Crystal record: CaZrP2O8 (C2/m)

This crystal was built from BaZrP2O8 (C2/m) by replacing Ba by Ca.

How was it computed?
We optimised the atoms and lattice with plane-wave r2SCAN in our DFT code, keeping the symmetry. We then ran the hybrid HSE06 (Quantum ESPRESSO) on the result. For comparison we relaxed it with PBEsol (our DFT code).

Computing times, on virtual CPUs of a shared AMD EPYC server
Method | k-points | One run
r2SCAN (our DFT code) | 6×6×4 | 64 s on 1 CPU
PBEsol (our DFT code) | 6×6×4 | 36 s on 1 CPU
HSE06 (Quantum ESPRESSO) | 3×3×2 | not given
r2SCAN0 (our DFT code) | 3×3×2 | 58 s on 1 CPU
HSE06+BSE (VASP) | 5×5×3 | not given
One run is the wall time to compute the 12-atom cell from scratch, at fixed geometry with those k-points, plus any analysis of its bands, orbitals and charges, which differs between methods. The time of a method with +BSE in its name includes its semilocal bands and screening, but not the run whose gap it borrows.

The HSE06 k-mesh misses a band edge, which was reached by a step of 0.08 eV along the r2SCAN bands. The formation energy's elemental references include orthorhombic P.

What does the calculation predict?
Property | r2SCAN | HSE06 | PBEsol
Band gap (eV) | 4.32 | 5.50 | 3.75
Formation energy (eV/atom) | −3.029 | n/a | −2.865
Volume per atom (Å³) | 13.16 | n/a | 13.16
Mean static permittivity | n/a | n/a | 16.1
Bulk modulus (GPa) | n/a | n/a | 67

In r2SCAN the gap is nearly direct; the valence edge is mainly O p; the conduction edge is mainly Zr d. TASK in the program GPAW has no result, as it didn't converge within the allowed steps. Excitons were added by the Bethe-Salpeter equation (HSE06+BSE, in VASP), on PBEsol bands moved rigidly to the gap of HSE06. In tests, such excitons' binding energies lay up to 35% above those of published calculations. The ions are held still. In a polar crystal their screening weakens the real binding, at times severalfold if it is well under 1 eV. The equation's k-mesh and limited bands can put its refractive index 5% off, or 10% near the absorption edge. HSE06's gap is often 1 to 3 eV too narrow in a wide-gap crystal, and about 1 eV in a thin film, which puts the excitons too low by as much, and an index up to 15% too high. In HSE06+BSE, the lowest direct exciton's binding energy is 1.02 eV, the lowest bright exciton's energy is 4.65 eV and the mean refractive index at 589 nm is 1.83. The binding energy counts from the smallest direct gap, and that exciton is dark or weak.

What is known of its stability?
At 0 K, r2SCAN finds no imaginary vibration at the zone centre, though the machine-learned potential MACE-MPA-0+D3(BJ) finds a vibration that is very soft or unstable.

Where are the atoms?
The crystal is monoclinic (C2/m). Its primitive cell in extended XYZ format, in Å:
12
Lattice="4.099 -2.6766 0.1081 4.099 2.6766 0.1081 -0.2253 0 7.1936" pbc="T T T"
O 1.842 0 4.156
O 6.131 0 3.254
O 2.051 0 6.699
O 5.922 0 0.711
O 4.305 -1.27 2.152
O 3.667 1.27 5.258
O 3.667 -1.27 5.258
O 4.305 1.27 2.152
P 2.767 0 5.385
P 5.206 0 2.024
Zr -0.113 0 3.597
Ca 0 0 0